Crystal record: Ag2SbInTe4 (C2)

This crystal was built from Ag2SbGaTe4 (Fmm2) by rearranging the Ag and Sb atoms into a pattern of space group C2, then replacing Ga by In.

We optimised the atoms and lattice with plane-wave HSE06 in VASP, keeping the symmetry. We then ran r2SCAN+D3(BJ) (VASP) on the result. For comparison we relaxed it with r2SCAN (VASP) and the machine-learned potential PET-OMat-S.

Computing times, on virtual CPUs of a shared Intel Xeon server
Method | k-points | One run
HSE06 (VASP) | 3×3×3 | 9.8 min on 16 CPUs
r2SCAN (VASP) | 6×6×6 | 3.4 min on 8 CPUs
r2SCAN+D3(BJ) (VASP) | 6×6×6 | 12 min on 4 CPUs
r2SCAN0 (VASP) | 3×3×3 | 4.6 min on 16 CPUs
PET-OMat-S | n/a | under 1 s on 1 CPU
One run is the wall time to compute the 8-atom cell from scratch, at fixed geometry with those k-points, plus any analysis of its bands, orbitals and charges, which differs between methods. Semilocal runs correct the energies, forces and stresses of HSE06 (VASP) for a coarse k-mesh, and a single run's time leaves them out.

To within 0.02 Å, the relaxed crystal has the higher symmetry I-4. In a test of crystals so near a higher symmetry, about one in twenty had stopped over 1 meV per atom short of its minimum. Spin-orbit coupling is left out of the properties listed below, though the crystal holds Sb and Te. The HSE06 k-mesh is coarse, which can put its gap about 0.05 eV off.

Property | HSE06 | r2SCAN | PET-OMat-S | r2SCAN+D3(BJ)
Band gap (eV) | 0.94 | 0.63 | n/a | 0.63
Formation energy (eV/atom) | −0.190 | −0.153 | −0.138 | n/a
Volume per atom (Å³) | 35.88 | 35.74 | 36.67 | n/a

In HSE06 the gap is indirect. r2SCAN0 typically makes a semiconductor's gap 0.7 eV too wide. The hybrid r2SCAN0 in the program VASP disagrees on the band gap, giving 1.64 eV. PBEsol in the program VASP disagrees on the band gap, giving 0.36 eV.

At 0 K, PET-OMat-S finds almost no stiffness against one strain.

Monoclinic, C2 (No. 5), with a = 9.330 Å, b = 13.182 Å, c = 6.599 Å, β = 135.0°
In 2a (0, 0.2426, 0)
Ag 2b (0, 0.9927, 1/2), 2a (0, 0.7428, 0)
Sb 2b (0, 0.4927, 1/2)
Te 4c (0.260, 0.3628, 0.498), 4c (0.262, 0.6225, 0.023)

In has 4 Te at 2.82 Å; Ag has 4 Te at 2.81 to 2.83 Å; Sb has 4 Te at 2.98 Å.